Computed properties of Ca2LaYAl4Si4 (C2/m)

This crystal was modelled from CaLaAl2Si2 (P-3m1) by replacing 50% of the La by Y in an ordered pattern.

The DFT code relaxed the cell in r2SCAN, with the DFT code's soft PAW datasets, plane waves to 500 eV, Gaussian smearing of 0.1 eV. A copy was also relaxed with the hybrid HSE06 and PBEsol.

Computing times, on virtual CPUs of a shared AMD EPYC server
Method | k-points | One run
r2SCAN | 7×7×7 | 2.2 min on 1 CPU
PBEsol | 7×7×7 | 85 s on 1 CPU
r2SCAN+SOC | 7×7×7 | 1.7 min on 4 CPUs
HISS | 7×7×7 | 75 s on 12 CPUs
HSE06 | 7×7×7 | 75 s on 12 CPUs
One run is the wall time to compute the 12-atom cell from scratch, at fixed geometry with those k-points, plus any analysis of its bands, orbitals and charges, which differs between methods.

HSE06 tends to make a metal's bands too wide and its moments too large, so a GGA is often nearer to measurement. The density of states is a broadened average over interpolated bands, and can be 20% or more from the value at the Fermi level itself.

data_Ca2LaYAl4Si4
_symmetry_space_group_name_H-M 'C2/m'
_symmetry_Int_Tables_number 12
_cell_length_a 18.901
_cell_length_b 4.177
_cell_length_c 7.251
_cell_angle_alpha 90
_cell_angle_beta 112.55
_cell_angle_gamma 90
loop_
_atom_site_label
_atom_site_fract_x
_atom_site_fract_y
_atom_site_fract_z
Al1 0.1251 0 0.7933
Al2 0.6216 0 0.287
Si1 0.1287 0 0.4608
Si2 0.3745 0 0.039
Ca1 0.25 0 0.2503
Y1 0 0 0
La1 0 0.5 0.5

At 0 K, PBEsol finds no imaginary vibration at the zone centre. Its r2SCAN energy of mixing from CaLaAl2Si2 and CaYAl2Si2 in the P-3m1 structure is +6 meV/atom.

Formation energy (eV/atom): r2SCAN gives −0.534, HSE06 gives −0.515, PBEsol gives −0.501
Volume per atom (Å³): r2SCAN gives 22.03, HSE06 gives 21.90, PBEsol gives 21.26
Bulk modulus (GPa): r2SCAN gives 69, HSE06 gives 69, PBEsol gives 70
Density of states within 0.4 eV of E_F (states/eV per atom): r2SCAN gives 0.38, HSE06 gives 0.33, PBEsol gives 0.42

It has no band gap in r2SCAN. It has none in HISS or HSE06 either.